Crystal record: Hf3TiN (Pm-3m)

The starting structure is a calculated one from the Alexandria database (agm002541689).

How was it computed?
r2SCAN: meta-GGA DFT (our DFT code), gave the structure
HSE06: hybrid DFT (our DFT code), at the r2SCAN geometry
PBEsol: plane-wave DFT (our DFT code), relaxed for itself
SevenNet-0: machine-learned potential, relaxed for itself

Computing times, on virtual CPUs of a shared AMD EPYC server
Method | k-points | One run
r2SCAN (our DFT code) | 9×9×9 | 31 s on 1 CPU
r2SCAN (VASP) | 9×9×9 | not given
PBEsol (our DFT code) | 9×9×9 | 20 s on 1 CPU
MVS (VASP) | 9×9×9 | not given
r2SCAN+SOC (VASP) | 9×9×9 | not given
rSCAN (VASP) | 9×9×9 | not given
HSE06 (our DFT code) | 7×7×7 | 47 s on 4 CPUs
SevenNet-0 | n/a | under 1 s on 1 CPU
PBEsol+DMFT (w2dynamics) | 14×14×14 | not given
One run is the wall time to compute the 5-atom cell from scratch, at fixed geometry with those k-points, plus any analysis of its bands, orbitals and charges, which differs between methods. DMFT's k-points and times are for primitive cells, which can have fewer atoms, and one run covers its bands and all the iterations of its loop.

HSE06 tends to make a metal's bands too wide and its moments too large, so a GGA is often nearer to measurement. The density of states is a broadened average over interpolated bands, and can be 20% or more from the value at the Fermi level itself.

Where are the atoms?
The crystal is cubic (Pm-3m). Its primitive cell in JSON:
{"lattice_angstrom": [[4.4402, 0.0, 0.0], [0.0, 4.4402, 0.0], [0.0, 0.0, 4.4402]], "species": ["N", "Ti", "Hf", "Hf", "Hf"], "fractional": [[0.5, 0.5, 0.5], [0.0, 0.0, 0.0], [0.0, 0.5, 0.5], [0.5, 0.0, 0.5], [0.5, 0.5, 0.0]]}

What does the calculation predict?
Property | r2SCAN | HSE06 | PBEsol | SevenNet-0
Formation energy (eV/atom) | −0.769 | n/a | −0.758 | −0.823
Volume per atom (Å³) | 17.51 | n/a | 17.08 | 18.07
Bulk modulus (GPa) | n/a | n/a | 161 | 174
Density of states at E_F (states/eV per atom) | 0.94 | 0.77 | 0.95 | n/a
Shear modulus (GPa) | n/a | n/a | 95 | 49
Debye temperature from elasticity (K) | n/a | n/a | 367 | 269
Highest phonon at Γ (cm⁻¹) | n/a | n/a | 548 | 439

It has no band gap in r2SCAN, and the states at the Fermi level are mainly Ti d and Hf d. It has none in HSE06 either. Dynamical mean-field theory (PBEsol+DMFT in w2dynamics; U = 4.6 eV and J = 0.57 eV on Ti d; a static U of 6 eV on N p) describes the paramagnet at 600 K. Such results depend on U and J, and some true Mott insulators stay metals. The paramagnet is a Fermi liquid. It has a mass enhancement of 1.2 and no large unscreened d moment.

What is known of its stability?
At 0 K, PBEsol finds no imaginary vibration at the zone centre.